Crystal record: YCuOS (P-6m2)

This crystal was modelled from YAgOS (P3m1; itself made from ZnO by substitution) by replacing Ag by Cu.

We optimised the atoms and lattice with plane-wave PBEsol in VASP, keeping the symmetry. For comparison we relaxed it with the machine-learned potential SevenNet-l3i5.

Computing times, on virtual CPUs of a shared server
Method | k-points | One run
PBEsol (VASP) | 7×7×7 | 50 s on 1 CPU
SevenNet-l3i5 | n/a | under 1 s on 1 CPU
One run is the wall time to compute the 4-atom cell from scratch, at fixed geometry with those k-points, plus any analysis of its bands, orbitals and charges, which differs between methods.

A machine-learned potential finds that this structure, once disturbed, distorts and gains at least 143 meV per atom. The formation energy's elemental references include the S8 molecule.

Property | Method and value
Band gap (eV) | PBEsol gives 1.28
Formation energy (eV/atom) | PBEsol gives −1.585, SevenNet-l3i5 gives −1.530
Volume per atom (Å³) | PBEsol gives 20.61, SevenNet-l3i5 gives 21.27
Highest TO phonon at Γ (cm⁻¹) | PBEsol gives 478, SevenNet-l3i5 gives 373

In PBEsol the gap is indirect; the valence edge is mainly Cu d and O p.

At 0 K, PBEsol finds it unstable, with imaginary vibration at the zone centre (down to 128i cm⁻¹).

The crystal is hexagonal (P-6m2). Its primitive cell in fractional coordinates:
a, b, c = 4.718, 4.718, 4.275 Å; α, β, γ = 90°, 90°, 120°
O 0 0 0.9401
S 0.6667 0.3333 0.4402
Y 0 0 0.4401
Cu 0.6667 0.3333 0.9402